Relaxed structures: C3H5N9

Biaxial strain was applied to C3H5N9 in the (001) plane. Positive strain is tensile. The atoms and the rest of the lattice relaxed, so that the only stress is the imposed one.

C3H5N9 (P-1), -3% biaxial strain in the (001) plane, relaxed in HSE06+D3 (VASP):
{"group": "P-1", "cell": {"a": 4.741, "b": 5.703, "c": 12.472, "alpha": 81.54, "beta": 88.9, "gamma": 75.81}, "sites": [["C", "2i", 0.3162, 0.0079, 0.2434], ["C", "2i", 0.3182, 0.9576, 0.6165], ["C", "2i", 0.4857, 0.1139, 0.837], ["H", "2i", 0.0416, 0.2276, 0.5205], ["H", "2i", 0.1347, 0.1454, 0.2025], ["H", "2i", 0.2249, 0.8736, 0.2946], ["H", "2i", 0.2489, 0.7177, 0.0747], ["H", "2i", 0.2807, 0.3227, 0.6041], ["N", "2i", 0.1116, 0.2531, 0.9246], ["N", "2i", 0.1955, 0.1901, 0.581], ["N", "2i", 0.2085, 0.1162, 0.847], ["N", "2i", 0.2471, 0.7652, 0.5858], ["N", "2i", 0.3147, 0.3325, 0.9624], ["N", "2i", 0.4044, 0.377, 0.2941], ["N", "2i", 0.4234, 0.5677, 0.6425], ["N", "2i", 0.4485, 0.7535, 0.0916], ["N", "2i", 0.4649, 0.1302, 0.3084]]}

C3H5N9 (P-1), -3% biaxial strain in the (001) plane, relaxed in rVV10 (our DFT code):
{"group": "P-1", "cell": {"a": 4.766, "b": 5.712, "c": 12.278, "alpha": 80.39, "beta": 87.94, "gamma": 75.87}, "sites": [["C", "2i", 0.3097, 0.0053, 0.2431], ["C", "2i", 0.3214, 0.9585, 0.6162], ["C", "2i", 0.4888, 0.1147, 0.8391], ["H", "2i", 0.0397, 0.231, 0.5187], ["H", "2i", 0.1283, 0.1437, 0.2012], ["H", "2i", 0.2188, 0.8685, 0.2969], ["H", "2i", 0.2463, 0.7163, 0.0711], ["H", "2i", 0.2806, 0.3265, 0.603], ["N", "2i", 0.1094, 0.2529, 0.9291], ["N", "2i", 0.1951, 0.1932, 0.58], ["N", "2i", 0.21, 0.1157, 0.8492], ["N", "2i", 0.249, 0.7644, 0.5864], ["N", "2i", 0.3129, 0.3334, 0.9679], ["N", "2i", 0.3935, 0.381, 0.2929], ["N", "2i", 0.4304, 0.5633, 0.6438], ["N", "2i", 0.4466, 0.7528, 0.0884], ["N", "2i", 0.4571, 0.1295, 0.3088]]}

C3H5N9 (P-1), -3% biaxial strain in the (001) plane, relaxed in r2SCAN+D3(BJ) (our DFT code):
{"group": "P-1", "cell": {"a": 4.743, "b": 5.688, "c": 12.244, "alpha": 80.5, "beta": 88.07, "gamma": 75.49}, "sites": [["C", "2i", 0.3107, 0.0069, 0.2435], ["C", "2i", 0.3208, 0.9596, 0.6163], ["C", "2i", 0.4884, 0.1141, 0.8383], ["H", "2i", 0.0413, 0.2326, 0.5194], ["H", "2i", 0.129, 0.1459, 0.2018], ["H", "2i", 0.2204, 0.8709, 0.2969], ["H", "2i", 0.2469, 0.7187, 0.0721], ["H", "2i", 0.2818, 0.3262, 0.6035], ["N", "2i", 0.1109, 0.2537, 0.928], ["N", "2i", 0.1962, 0.1943, 0.5803], ["N", "2i", 0.21, 0.1171, 0.8485], ["N", "2i", 0.2489, 0.7665, 0.5864], ["N", "2i", 0.3141, 0.332, 0.9664], ["N", "2i", 0.3953, 0.3797, 0.2933], ["N", "2i", 0.4297, 0.5658, 0.6437], ["N", "2i", 0.4465, 0.7548, 0.0892], ["N", "2i", 0.4583, 0.1298, 0.3088]]}

C3H5N9 (P-1), -3% biaxial strain in the (001) plane, relaxed in r2SCAN+D3(BJ)-ATM (our DFT code):
{"group": "P-1", "cell": {"a": 4.749, "b": 5.696, "c": 12.335, "alpha": 80.87, "beta": 88.22, "gamma": 75.5}, "sites": [["C", "2i", 0.3139, 0.0076, 0.2436], ["C", "2i", 0.3193, 0.9578, 0.6167], ["C", "2i", 0.4863, 0.1131, 0.8381], ["H", "2i", 0.0428, 0.2303, 0.5198], ["H", "2i", 0.1317, 0.1457, 0.2025], ["H", "2i", 0.2248, 0.8718, 0.2965], ["H", "2i", 0.2482, 0.7211, 0.0723], ["H", "2i", 0.2813, 0.3238, 0.6043], ["N", "2i", 0.1104, 0.2518, 0.9278], ["N", "2i", 0.1971, 0.1918, 0.5804], ["N", "2i", 0.2083, 0.1163, 0.8483], ["N", "2i", 0.2465, 0.765, 0.5871], ["N", "2i", 0.3138, 0.3295, 0.9663], ["N", "2i", 0.4008, 0.3802, 0.2925], ["N", "2i", 0.4249, 0.5651, 0.6446], ["N", "2i", 0.4477, 0.7568, 0.0893], ["N", "2i", 0.4617, 0.1309, 0.3083]]}

C3H5N9 (P-1), -1.5% biaxial strain in the (001) plane, relaxed in HSE06+D3 (VASP):
{"group": "P-1", "cell": {"a": 4.814, "b": 5.792, "c": 12.297, "alpha": 82.07, "beta": 89.21, "gamma": 75.81}, "sites": [["C", "2i", 0.319, 0.008, 0.2433], ["C", "2i", 0.319, 0.9566, 0.616], ["C", "2i", 0.4852, 0.1143, 0.8375], ["H", "2i", 0.0471, 0.2239, 0.5197], ["H", "2i", 0.1394, 0.1417, 0.2016], ["H", "2i", 0.2301, 0.8769, 0.2956], ["H", "2i", 0.2554, 0.7162, 0.0734], ["H", "2i", 0.2845, 0.317, 0.6042], ["N", "2i", 0.1158, 0.2533, 0.9256], ["N", "2i", 0.2035, 0.1857, 0.5795], ["N", "2i", 0.2125, 0.1162, 0.8474], ["N", "2i", 0.2425, 0.768, 0.5861], ["N", "2i", 0.3158, 0.3326, 0.9641], ["N", "2i", 0.4115, 0.3732, 0.2932], ["N", "2i", 0.4147, 0.5731, 0.6434], ["N", "2i", 0.4503, 0.7533, 0.0902], ["N", "2i", 0.4658, 0.1305, 0.3087]]}

C3H5N9 (P-1), -1.5% biaxial strain in the (001) plane, relaxed in rVV10 (our DFT code):
{"group": "P-1", "cell": {"a": 4.839, "b": 5.799, "c": 12.083, "alpha": 80.78, "beta": 88.38, "gamma": 75.87}, "sites": [["C", "2i", 0.31, 0.0057, 0.2426], ["C", "2i", 0.3221, 0.9583, 0.6163], ["C", "2i", 0.4908, 0.1153, 0.8398], ["H", "2i", 0.0446, 0.2285, 0.5184], ["H", "2i", 0.1303, 0.1404, 0.1996], ["H", "2i", 0.2218, 0.8718, 0.2977], ["H", "2i", 0.2511, 0.7119, 0.0706], ["H", "2i", 0.2856, 0.3216, 0.6031], ["N", "2i", 0.1151, 0.2552, 0.9293], ["N", "2i", 0.2005, 0.1901, 0.5799], ["N", "2i", 0.2162, 0.1157, 0.8496], ["N", "2i", 0.2454, 0.7681, 0.5867], ["N", "2i", 0.315, 0.3373, 0.9682], ["N", "2i", 0.3966, 0.3775, 0.2927], ["N", "2i", 0.4246, 0.5689, 0.6442], ["N", "2i", 0.4468, 0.7501, 0.0875], ["N", "2i", 0.4561, 0.1297, 0.3089]]}

C3H5N9 (P-1), -1.5% biaxial strain in the (001) plane, relaxed in r2SCAN+D3(BJ) (our DFT code):
{"group": "P-1", "cell": {"a": 4.816, "b": 5.775, "c": 12.051, "alpha": 81.02, "beta": 88.46, "gamma": 75.49}, "sites": [["C", "2i", 0.3118, 0.0067, 0.2434], ["C", "2i", 0.3219, 0.9592, 0.6159], ["C", "2i", 0.4896, 0.1148, 0.839], ["H", "2i", 0.0464, 0.2293, 0.5188], ["H", "2i", 0.1319, 0.1418, 0.2007], ["H", "2i", 0.2241, 0.8737, 0.298], ["H", "2i", 0.2525, 0.715, 0.0715], ["H", "2i", 0.2865, 0.3209, 0.6035], ["N", "2i", 0.1168, 0.254, 0.9292], ["N", "2i", 0.2028, 0.1906, 0.5795], ["N", "2i", 0.2157, 0.1167, 0.8492], ["N", "2i", 0.2461, 0.7698, 0.5863], ["N", "2i", 0.3161, 0.3343, 0.9677], ["N", "2i", 0.3994, 0.3755, 0.293], ["N", "2i", 0.4238, 0.5716, 0.644], ["N", "2i", 0.4473, 0.7525, 0.0882], ["N", "2i", 0.4579, 0.1297, 0.3091]]}

C3H5N9 (P-1), -1.5% biaxial strain in the (001) plane, relaxed in r2SCAN+D3(BJ)-ATM (our DFT code):
{"group": "P-1", "cell": {"a": 4.822, "b": 5.784, "c": 12.13, "alpha": 81.31, "beta": 88.59, "gamma": 75.51}, "sites": [["C", "2i", 0.3143, 0.0075, 0.2434], ["C", "2i", 0.3211, 0.958, 0.6161], ["C", "2i", 0.4882, 0.1141, 0.8387], ["H", "2i", 0.0478, 0.2279, 0.5191], ["H", "2i", 0.1344, 0.1421, 0.2011], ["H", "2i", 0.2269, 0.875, 0.2975], ["H", "2i", 0.253, 0.7172, 0.0717], ["H", "2i", 0.2863, 0.3193, 0.6041], ["N", "2i", 0.1165, 0.2532, 0.9288], ["N", "2i", 0.2044, 0.1889, 0.5793], ["N", "2i", 0.2146, 0.1165, 0.8488], ["N", "2i", 0.2444, 0.7691, 0.5866], ["N", "2i", 0.3164, 0.3323, 0.9675], ["N", "2i", 0.4042, 0.3758, 0.2923], ["N", "2i", 0.4197, 0.5714, 0.6446], ["N", "2i", 0.4477, 0.7544, 0.0883], ["N", "2i", 0.4607, 0.1305, 0.3087]]}

C3H5N9 (P-1), +1.5% biaxial strain in the (001) plane, relaxed in HSE06+D3 (VASP):
{"group": "P-1", "cell": {"a": 4.961, "b": 5.968, "c": 11.943, "alpha": 97.15, "beta": 90.25, "gamma": 104.19}, "sites": [["C", "2i", 0.3215, 0.9905, 0.2404], ["C", "2i", 0.3216, 0.0441, 0.6156], ["C", "2i", 0.4869, 0.8841, 0.8401], ["H", "2i", 0.0541, 0.7823, 0.5188], ["H", "2i", 0.148, 0.862, 0.1956], ["H", "2i", 0.2336, 0.114, 0.2945], ["H", "2i", 0.2673, 0.2947, 0.0724], ["H", "2i", 0.2899, 0.6929, 0.6049], ["N", "2i", 0.1261, 0.7434, 0.9273], ["N", "2i", 0.2152, 0.8212, 0.5774], ["N", "2i", 0.2227, 0.8842, 0.8497], ["N", "2i", 0.24, 0.2254, 0.5852], ["N", "2i", 0.3184, 0.6593, 0.9652], ["N", "2i", 0.4056, 0.4159, 0.6443], ["N", "2i", 0.4193, 0.6347, 0.2912], ["N", "2i", 0.4531, 0.2537, 0.0885], ["N", "2i", 0.4664, 0.8698, 0.3075]]}

C3H5N9 (P-1), +1.5% biaxial strain in the (001) plane, relaxed in rVV10 (our DFT code):
{"group": "P-1", "cell": {"a": 4.986, "b": 5.975, "c": 11.718, "alpha": 81.52, "beta": 89.41, "gamma": 75.88}, "sites": [["C", "2i", 0.3138, 0.0098, 0.2392], ["C", "2i", 0.3247, 0.9561, 0.616], ["C", "2i", 0.4915, 0.1157, 0.8424], ["H", "2i", 0.0529, 0.2222, 0.5175], ["H", "2i", 0.1411, 0.1396, 0.1925], ["H", "2i", 0.2255, 0.8844, 0.2964], ["H", "2i", 0.2641, 0.7007, 0.0706], ["H", "2i", 0.2914, 0.3105, 0.6049], ["N", "2i", 0.1241, 0.2591, 0.9303], ["N", "2i", 0.2157, 0.182, 0.577], ["N", "2i", 0.2255, 0.1143, 0.8521], ["N", "2i", 0.2415, 0.7736, 0.586], ["N", "2i", 0.3164, 0.3465, 0.9682], ["N", "2i", 0.4083, 0.3719, 0.2892], ["N", "2i", 0.4122, 0.5784, 0.646], ["N", "2i", 0.4505, 0.7433, 0.0864], ["N", "2i", 0.4582, 0.1318, 0.307]]}

C3H5N9 (P-1), +1.5% biaxial strain in the (001) plane, relaxed in r2SCAN+D3(BJ) (our DFT code):
{"group": "P-1", "cell": {"a": 4.962, "b": 5.951, "c": 11.715, "alpha": 81.7, "beta": 89.39, "gamma": 75.5}, "sites": [["C", "2i", 0.316, 0.0077, 0.2412], ["C", "2i", 0.3236, 0.9586, 0.6155], ["C", "2i", 0.4905, 0.1169, 0.8409], ["H", "2i", 0.0532, 0.2234, 0.5177], ["H", "2i", 0.1418, 0.1373, 0.1955], ["H", "2i", 0.2301, 0.882, 0.2981], ["H", "2i", 0.2645, 0.7046, 0.0712], ["H", "2i", 0.2907, 0.3111, 0.6042], ["N", "2i", 0.127, 0.2581, 0.9305], ["N", "2i", 0.2145, 0.1839, 0.5769], ["N", "2i", 0.2253, 0.1171, 0.8513], ["N", "2i", 0.2425, 0.7764, 0.5859], ["N", "2i", 0.3194, 0.3419, 0.9685], ["N", "2i", 0.4092, 0.3676, 0.2905], ["N", "2i", 0.4134, 0.5826, 0.6454], ["N", "2i", 0.45, 0.746, 0.087], ["N", "2i", 0.46, 0.1293, 0.308]]}

C3H5N9 (P-1), +1.5% biaxial strain in the (001) plane, relaxed in r2SCAN+D3(BJ)-ATM (our DFT code):
{"group": "P-1", "cell": {"a": 4.968, "b": 5.96, "c": 11.787, "alpha": 81.96, "beta": 89.51, "gamma": 75.51}, "sites": [["C", "2i", 0.318, 0.008, 0.2412], ["C", "2i", 0.3229, 0.958, 0.6156], ["C", "2i", 0.4894, 0.1164, 0.8408], ["H", "2i", 0.0546, 0.2223, 0.5179], ["H", "2i", 0.1438, 0.1372, 0.196], ["H", "2i", 0.2322, 0.8829, 0.2976], ["H", "2i", 0.2647, 0.7066, 0.0711], ["H", "2i", 0.2909, 0.31, 0.6045], ["N", "2i", 0.1272, 0.257, 0.9303], ["N", "2i", 0.2153, 0.1827, 0.5769], ["N", "2i", 0.2246, 0.1166, 0.8511], ["N", "2i", 0.2412, 0.7762, 0.586], ["N", "2i", 0.3198, 0.3403, 0.9684], ["N", "2i", 0.4103, 0.583, 0.6457], ["N", "2i", 0.413, 0.3673, 0.2901], ["N", "2i", 0.4501, 0.7477, 0.087], ["N", "2i", 0.4621, 0.1296, 0.3078]]}

C3H5N9 (P-1), +3% biaxial strain in the (001) plane, relaxed in HSE06+D3 (VASP):
{"group": "P-1", "cell": {"a": 5.035, "b": 6.057, "c": 11.773, "alpha": 96.8, "beta": 90.69, "gamma": 104.2}, "sites": [["C", "2i", 0.3224, 0.0428, 0.6154], ["C", "2i", 0.3234, 0.9925, 0.2395], ["C", "2i", 0.4878, 0.8819, 0.8412], ["H", "2i", 0.056, 0.7848, 0.5181], ["H", "2i", 0.152, 0.8669, 0.1935], ["H", "2i", 0.2375, 0.1132, 0.2947], ["H", "2i", 0.2734, 0.3015, 0.0722], ["H", "2i", 0.2907, 0.6964, 0.6047], ["N", "2i", 0.1316, 0.7416, 0.9284], ["N", "2i", 0.2182, 0.8231, 0.5763], ["N", "2i", 0.2281, 0.8838, 0.8513], ["N", "2i", 0.2402, 0.2214, 0.5848], ["N", "2i", 0.3198, 0.6548, 0.9657], ["N", "2i", 0.4041, 0.4092, 0.6445], ["N", "2i", 0.4211, 0.6408, 0.2904], ["N", "2i", 0.4546, 0.2584, 0.0879], ["N", "2i", 0.4668, 0.8723, 0.3071]]}

C3H5N9 (P-1), +3% biaxial strain in the (001) plane, relaxed in rVV10 (our DFT code):
{"group": "P-1", "cell": {"a": 5.06, "b": 6.063, "c": 11.561, "alpha": 81.74, "beta": 89.8, "gamma": 75.88}, "sites": [["C", "2i", 0.3161, 0.007, 0.2391], ["C", "2i", 0.3243, 0.9584, 0.6156], ["C", "2i", 0.4925, 0.1185, 0.8431], ["H", "2i", 0.0543, 0.2205, 0.5167], ["H", "2i", 0.1446, 0.1338, 0.1916], ["H", "2i", 0.2307, 0.8841, 0.2978], ["H", "2i", 0.269, 0.6948, 0.0705], ["H", "2i", 0.2908, 0.3082, 0.6046], ["N", "2i", 0.1301, 0.2619, 0.9311], ["N", "2i", 0.2175, 0.1811, 0.576], ["N", "2i", 0.2306, 0.1163, 0.8532], ["N", "2i", 0.2399, 0.7788, 0.5859], ["N", "2i", 0.3193, 0.3503, 0.9686], ["N", "2i", 0.409, 0.5859, 0.6462], ["N", "2i", 0.4115, 0.3652, 0.2888], ["N", "2i", 0.4508, 0.7393, 0.0861], ["N", "2i", 0.4594, 0.1286, 0.3071]]}

C3H5N9 (P-1), +3% biaxial strain in the (001) plane, relaxed in r2SCAN+D3(BJ)-ATM (our DFT code):
{"group": "P-1", "cell": {"a": 5.042, "b": 6.048, "c": 11.622, "alpha": 97.75, "beta": 90.11, "gamma": 104.49}, "sites": [["C", "2i", 0.3195, 0.9924, 0.2395], ["C", "2i", 0.324, 0.0413, 0.6154], ["C", "2i", 0.4904, 0.8818, 0.8421], ["H", "2i", 0.0567, 0.7801, 0.5173], ["H", "2i", 0.1481, 0.8655, 0.1927], ["H", "2i", 0.2344, 0.1139, 0.297], ["H", "2i", 0.2709, 0.3015, 0.0716], ["H", "2i", 0.2924, 0.694, 0.6046], ["N", "2i", 0.1327, 0.7405, 0.9311], ["N", "2i", 0.2196, 0.8196, 0.5757], ["N", "2i", 0.23, 0.883, 0.8527], ["N", "2i", 0.2407, 0.2199, 0.5856], ["N", "2i", 0.3212, 0.6541, 0.9683], ["N", "2i", 0.4076, 0.4108, 0.6462], ["N", "2i", 0.4159, 0.6377, 0.2888], ["N", "2i", 0.4517, 0.258, 0.0869], ["N", "2i", 0.4627, 0.8719, 0.3069]]}

C3H5N9 (P-1), +3% biaxial strain in the (001) plane, other dimensions held, relaxed in HSE06+D3 (VASP):
{"group": "P-1", "cell": {"a": 5.035, "b": 6.057, "c": 12.113, "alpha": 82.11, "beta": 89.74, "gamma": 75.8}, "sites": [["C", "2i", 0.3152, 0.9586, 0.6152], ["C", "2i", 0.3357, 0.0099, 0.2424], ["C", "2i", 0.4771, 0.1137, 0.8375], ["H", "2i", 0.0564, 0.2174, 0.5177], ["H", "2i", 0.1651, 0.1377, 0.1983], ["H", "2i", 0.2487, 0.888, 0.2968], ["H", "2i", 0.2774, 0.715, 0.0764], ["H", "2i", 0.2829, 0.3055, 0.604], ["N", "2i", 0.123, 0.2532, 0.9249], ["N", "2i", 0.2137, 0.179, 0.5758], ["N", "2i", 0.2159, 0.1165, 0.8476], ["N", "2i", 0.2348, 0.7805, 0.5854], ["N", "2i", 0.3148, 0.3322, 0.9622], ["N", "2i", 0.3942, 0.5915, 0.6452], ["N", "2i", 0.4357, 0.3598, 0.2904], ["N", "2i", 0.4606, 0.754, 0.0917], ["N", "2i", 0.4795, 0.1277, 0.3077]]}

C3H5N9 (P-1), +3% biaxial strain in the (001) plane, other dimensions held, relaxed in rVV10 (our DFT code):
{"group": "P-1", "cell": {"a": 5.061, "b": 6.065, "c": 11.899, "alpha": 80.87, "beta": 88.83, "gamma": 75.87}, "sites": [["C", "2i", 0.3178, 0.9611, 0.6153], ["C", "2i", 0.3288, 0.0067, 0.2418], ["C", "2i", 0.4818, 0.1166, 0.8398], ["H", "2i", 0.0544, 0.223, 0.5164], ["H", "2i", 0.1583, 0.1355, 0.1963], ["H", "2i", 0.2421, 0.8829, 0.2995], ["H", "2i", 0.2724, 0.7109, 0.0733], ["H", "2i", 0.2826, 0.3115, 0.6036], ["N", "2i", 0.1221, 0.2574, 0.929], ["N", "2i", 0.2143, 0.1843, 0.5746], ["N", "2i", 0.2186, 0.119, 0.85], ["N", "2i", 0.2356, 0.7817, 0.5862], ["N", "2i", 0.315, 0.3375, 0.967], ["N", "2i", 0.3995, 0.5883, 0.6471], ["N", "2i", 0.4261, 0.3634, 0.2884], ["N", "2i", 0.4564, 0.7507, 0.0885], ["N", "2i", 0.4724, 0.1264, 0.3074]]}

C3H5N9 (P-1), +3% biaxial strain in the (001) plane, other dimensions held, relaxed in r2SCAN+D3(BJ) (our DFT code):
{"group": "P-1", "cell": {"a": 5.036, "b": 6.04, "c": 11.881, "alpha": 81.06, "beta": 88.95, "gamma": 75.49}, "sites": [["C", "2i", 0.3177, 0.9606, 0.6152], ["C", "2i", 0.3301, 0.0083, 0.2427], ["C", "2i", 0.4808, 0.1149, 0.8389], ["H", "2i", 0.0557, 0.2227, 0.5169], ["H", "2i", 0.1588, 0.137, 0.1976], ["H", "2i", 0.2449, 0.8846, 0.2998], ["H", "2i", 0.274, 0.7148, 0.0744], ["H", "2i", 0.2833, 0.3092, 0.6038], ["N", "2i", 0.124, 0.2551, 0.9286], ["N", "2i", 0.2152, 0.1833, 0.5747], ["N", "2i", 0.2185, 0.1183, 0.8495], ["N", "2i", 0.2366, 0.7819, 0.5863], ["N", "2i", 0.3162, 0.3334, 0.9662], ["N", "2i", 0.4001, 0.5897, 0.6471], ["N", "2i", 0.4271, 0.3625, 0.2889], ["N", "2i", 0.4571, 0.754, 0.0894], ["N", "2i", 0.4733, 0.1272, 0.3077]]}

C3H5N9 (P-1), +3% biaxial strain in the (001) plane, other dimensions held, relaxed in r2SCAN+D3(BJ)-ATM (our DFT code):
{"group": "P-1", "cell": {"a": 5.042, "b": 6.049, "c": 11.975, "alpha": 81.49, "beta": 89.01, "gamma": 75.5}, "sites": [["C", "2i", 0.3166, 0.9593, 0.6152], ["C", "2i", 0.3331, 0.009, 0.2431], ["C", "2i", 0.4786, 0.1138, 0.8384], ["H", "2i", 0.0577, 0.2205, 0.5172], ["H", "2i", 0.1615, 0.137, 0.199], ["H", "2i", 0.2486, 0.8856, 0.2996], ["H", "2i", 0.2755, 0.7177, 0.0746], ["H", "2i", 0.2833, 0.307, 0.6043], ["N", "2i", 0.1232, 0.2528, 0.9284], ["N", "2i", 0.2167, 0.1173, 0.849], ["N", "2i", 0.2167, 0.1811, 0.5746], ["N", "2i", 0.2344, 0.7811, 0.5865], ["N", "2i", 0.3156, 0.3304, 0.9661], ["N", "2i", 0.3955, 0.5897, 0.6472], ["N", "2i", 0.4324, 0.3624, 0.2889], ["N", "2i", 0.4586, 0.7563, 0.0897], ["N", "2i", 0.4763, 0.128, 0.3078]]}
